Crystal record: Y2Co2RhGe (C2/m)

This crystal was built from Y2Rh3Ge (R-3m) by replacing 66.7% of the Rh by Co in an ordered pattern.

We optimised the atoms and lattice with plane-wave r2SCAN, keeping the symmetry. For comparison we relaxed it with the hybrid HSE06, PBEsol and the machine-learned potential PET-OMat-S.

Computing times, on virtual CPUs of a shared AMD EPYC server
Method | k-points | One run
r2SCAN | 8×8×8 | 72 s on 1 CPU
PBEsol | 8×8×8 | 54 s on 1 CPU
HSE06 | 7×7×7 | 91 s on 4 CPUs
PET-OMat-S | n/a | under 1 s on 1 CPU
One run is the wall time to compute the 6-atom cell from scratch, at fixed geometry with those k-points, plus any analysis of its bands, orbitals and charges, which differs between methods.

The properties listed below are for a state with no moment on Co. HSE06 tends to make a metal's bands too wide and its moments too large, so a GGA is often nearer to measurement. The density of states is a broadened average over interpolated bands, and can be 20% or more from the value at the Fermi level itself.

The crystal is monoclinic (C2/m). Its primitive cell in extended XYZ format, in Å:
6
Lattice="2.8236 1.6302 4.0134 -2.5803 1.5528 3.875 0.0546 -3.011 3.875" pbc="T T T"
Ge 0 0 0
Y 0.058 0.033 4.383
Y 0.24 0.139 7.381
Co 0.027 -1.505 1.938
Co -1.29 0.776 1.938
Rh 1.412 0.815 2.007

Property | Method and value
Formation energy (eV/atom) | r2SCAN gives −0.459, HSE06 gives −0.387, PBEsol gives −0.566, PET-OMat-S gives −0.546
Volume per atom (Å³) | r2SCAN gives 16.24, HSE06 gives 16.16, PBEsol gives 15.86, PET-OMat-S gives 16.59
Bulk modulus (GPa) | HSE06 gives 134, PBEsol gives 143, PET-OMat-S gives 121
Density of states within 0.4 eV of E_F (states/eV per atom) | r2SCAN gives 0.85, HSE06 gives 0.48, PBEsol gives 0.92
Shear modulus (GPa) | HSE06 gives 47, PBEsol gives 53, PET-OMat-S gives 44
Debye temperature from elasticity (K) | HSE06 gives 319, PBEsol gives 337, PET-OMat-S gives 311

It has no band gap in r2SCAN. It has none in HSE06 either.

At 0 K, r2SCAN finds no imaginary vibration at the zone centre.